Relaxed structures: Sr3Au2Sn4

In Sr3Au2Sn4, a fraction x of the Sn atoms was replaced by Pb. Every composition used one cell of 9 atoms with 4 of these sites, and the atoms and the lattice relaxed.

Sr3Au2Sn4 (C2/m), relaxed in SOGGA (VASP):
{"group": "C2/m", "cell": {"a": 11.429, "b": 4.833, "c": 9.276, "beta": 105.27}, "sites": [["Au", "4i", 0.1685, 0.5, 0.3383], ["Sn", "4i", 0.1014, 0, 0.4251], ["Sn", "4i", 0.2076, 0.5, 0.0622], ["Sr", "2a", 0, 0, 0], ["Sr", "4i", 0.1315, 0.5, 0.6891]]}

Sr3Au2Sn4 (C2/m), relaxed in r2SCAN (our DFT code):
{"group": "C2/m", "cell": {"a": 11.646, "b": 4.865, "c": 9.429, "beta": 104.2}, "sites": [["Au", "4i", 0.1672, 0.5, 0.3377], ["Sn", "4i", 0.1008, 0, 0.4265], ["Sn", "4i", 0.206, 0.5, 0.0612], ["Sr", "2a", 0, 0, 0], ["Sr", "4i", 0.1325, 0.5, 0.6899]]}

Sr3Au2Sn4 (C2/m), relaxed in HSE06 (our DFT code):
{"group": "C2/m", "cell": {"a": 11.649, "b": 4.865, "c": 9.432, "beta": 103.99}, "sites": [["Au", "4i", 0.1676, 0.5, 0.3383], ["Sn", "4i", 0.1005, 0, 0.4268], ["Sn", "4i", 0.2058, 0.5, 0.061], ["Sr", "2a", 0, 0, 0], ["Sr", "4i", 0.1322, 0.5, 0.6903]]}

Sr3Au2Sn4 (C2/m), relaxed in optB88-vdW (CP2K):
{"group": "C2/m", "cell": {"a": 11.716, "b": 4.954, "c": 9.514, "beta": 105.13}, "sites": [["Au", "4i", 0.1672, 0.5, 0.3378], ["Sn", "4i", 0.0967, 0, 0.4213], ["Sn", "4i", 0.2013, 0.5, 0.0571], ["Sr", "2a", 0, 0, 0], ["Sr", "4i", 0.1351, 0.5, 0.6879]]}

Sr3Au2Sn3Pb (Cm), relaxed in SOGGA (VASP):
{"group": "Cm", "cell": {"a": 11.526, "b": 4.863, "c": 9.329, "beta": 105.78}, "sites": [["Au", "2a", 0.1595, 0.5, 0.3276], ["Au", "2a", 0.3212, 0, 0.6611], ["Pb", "2a", 0.4014, 0.5, 0.5768], ["Sn", "2a", 0.1046, 0, 0.4229], ["Sn", "2a", 0.211, 0.5, 0.0603], ["Sn", "2a", 0.2975, 0, 0.9408], ["Sr", "2a", 0.0055, 0, 0.0112], ["Sr", "2a", 0.1321, 0.5, 0.6882], ["Sr", "2a", 0.3671, 0, 0.311]]}

Sr3Au2Sn3Pb (Cm), relaxed in r2SCAN (our DFT code) (doubtful: this method may have relaxed the cell to another structure than the given one):
{"group": "Cm", "cell": {"a": 12.075, "b": 4.8, "c": 9.427, "beta": 101.93}, "sites": [["Au", "2a", 0.1288, 0.5, 0.2975], ["Au", "2a", 0.2974, 0, 0.6283], ["Pb", "2a", 0.4246, 0.5, 0.6242], ["Sn", "2a", 0.0937, 0, 0.4214], ["Sn", "2a", 0.2291, 0.5, 0.0618], ["Sn", "2a", 0.3114, 0, 0.9297], ["Sr", "2a", 0.0217, 0, 0.0308], ["Sr", "2a", 0.1334, 0.5, 0.6905], ["Sr", "2a", 0.36, 0, 0.3158]]}

Sr3Au2Sn2Pb2 (Cm), relaxed in SOGGA (VASP):
{"group": "Cm", "cell": {"a": 11.533, "b": 4.908, "c": 9.383, "beta": 105.92}, "sites": [["Au", "2a", 0.1634, 0.5, 0.3399], ["Au", "2a", 0.3229, 0, 0.6604], ["Pb", "2a", 0.2023, 0.5, 0.0569], ["Pb", "2a", 0.404, 0.5, 0.5786], ["Sn", "2a", 0.1044, 0, 0.4223], ["Sn", "2a", 0.2997, 0, 0.9396], ["Sr", "2a", 0.0016, 0, 0.0048], ["Sr", "2a", 0.1344, 0.5, 0.6866], ["Sr", "2a", 0.3672, 0, 0.3109]]}

Sr3Au2Sn2Pb2 (Cm), relaxed in r2SCAN (our DFT code):
{"group": "Cm", "cell": {"a": 11.774, "b": 4.932, "c": 9.537, "beta": 104.8}, "sites": [["Au", "2a", 0.1587, 0.5, 0.3363], ["Au", "2a", 0.3181, 0, 0.6568], ["Pb", "2a", 0.2053, 0.5, 0.0558], ["Pb", "2a", 0.4038, 0.5, 0.5774], ["Sn", "2a", 0.1036, 0, 0.4241], ["Sn", "2a", 0.3046, 0, 0.9392], ["Sr", "2a", 0.0063, 0, 0.0126], ["Sr", "2a", 0.1338, 0.5, 0.6878], ["Sr", "2a", 0.3658, 0, 0.31]]}

Sr3Au2Sn2Pb2 (Cm), relaxed in HSE06 (our DFT code):
{"group": "Cm", "cell": {"a": 11.775, "b": 4.936, "c": 9.546, "beta": 104.56}, "sites": [["Au", "2a", 0.1599, 0.5, 0.3374], ["Au", "2a", 0.3195, 0, 0.6574], ["Pb", "2a", 0.2049, 0.5, 0.0561], ["Pb", "2a", 0.4034, 0.5, 0.5763], ["Sn", "2a", 0.1036, 0, 0.4249], ["Sn", "2a", 0.3036, 0, 0.9393], ["Sr", "2a", 0.0055, 0, 0.0114], ["Sr", "2a", 0.1333, 0.5, 0.6881], ["Sr", "2a", 0.3663, 0, 0.3092]]}

Sr3Au2SnPb3 (Cm), relaxed in SOGGA (VASP):
{"group": "Cm", "cell": {"a": 11.602, "b": 4.938, "c": 9.456, "beta": 106.45}, "sites": [["Au", "2a", 0.1732, 0.5, 0.3395], ["Au", "2a", 0.3353, 0, 0.6745], ["Pb", "2a", 0.1039, 0, 0.4233], ["Pb", "2a", 0.1946, 0.5, 0.0533], ["Pb", "2a", 0.4008, 0.5, 0.5783], ["Sn", "2a", 0.2949, 0, 0.9428], ["Sr", "2a", 0.1367, 0.5, 0.6867], ["Sr", "2a", 0.3668, 0, 0.3113], ["Sr", "2a", 0.4937, 0.5, 0.9903]]}

Sr3Au2SnPb3 (Cm), relaxed in r2SCAN (our DFT code):
{"group": "Cm", "cell": {"a": 11.84, "b": 4.955, "c": 9.634, "beta": 105.09}, "sites": [["Au", "2a", 0.1785, 0.5, 0.3441], ["Au", "2a", 0.3393, 0, 0.6808], ["Pb", "2a", 0.1049, 0, 0.4254], ["Pb", "2a", 0.1898, 0.5, 0.0548], ["Pb", "2a", 0.4012, 0.5, 0.575], ["Sn", "2a", 0.2922, 0, 0.9448], ["Sr", "2a", 0.1381, 0.5, 0.6883], ["Sr", "2a", 0.368, 0, 0.3096], ["Sr", "2a", 0.4881, 0.5, 0.9772]]}

Sr3Au2Pb4 (C2/m), relaxed in SOGGA (VASP):
{"group": "C2/m", "cell": {"a": 11.613, "b": 4.986, "c": 9.485, "beta": 106.65}, "sites": [["Au", "4i", 0.1709, 0.5, 0.3397], ["Pb", "4i", 0.0988, 0, 0.4191], ["Pb", "4i", 0.1958, 0.5, 0.0547], ["Sr", "2a", 0, 0, 0], ["Sr", "4i", 0.1361, 0.5, 0.686]]}

Sr3Au2Pb4 (C2/m), relaxed in r2SCAN (our DFT code):
{"group": "C2/m", "cell": {"a": 11.84, "b": 5.012, "c": 9.648, "beta": 105.7}, "sites": [["Au", "4i", 0.1712, 0.5, 0.3392], ["Pb", "4i", 0.0998, 0, 0.4222], ["Pb", "4i", 0.1953, 0.5, 0.0541], ["Sr", "2a", 0, 0, 0], ["Sr", "4i", 0.1366, 0.5, 0.6871]]}

Sr3Au2Pb4 (C2/m), relaxed in HSE06 (our DFT code):
{"group": "C2/m", "cell": {"a": 11.849, "b": 5.014, "c": 9.663, "beta": 105.29}, "sites": [["Au", "4i", 0.1709, 0.5, 0.3395], ["Pb", "4i", 0.1, 0, 0.4232], ["Pb", "4i", 0.1958, 0.5, 0.0547], ["Sr", "2a", 0, 0, 0], ["Sr", "4i", 0.1358, 0.5, 0.6881]]}

Sr3Au2Pb4 (C2/m), relaxed in optB88-vdW (CP2K) (doubtful: this method may have relaxed the cell to another structure than the given one):
{"group": "C2/m", "cell": {"a": 12.214, "b": 4.987, "c": 9.584, "beta": 102.08}, "sites": [["Au", "4i", 0.2093, 0.5, 0.3895], ["Pb", "4i", 0.0782, 0, 0.3835], ["Pb", "4i", 0.2002, 0.5, 0.0748], ["Sr", "2a", 0, 0, 0], ["Sr", "4i", 0.1312, 0.5, 0.6925]]}
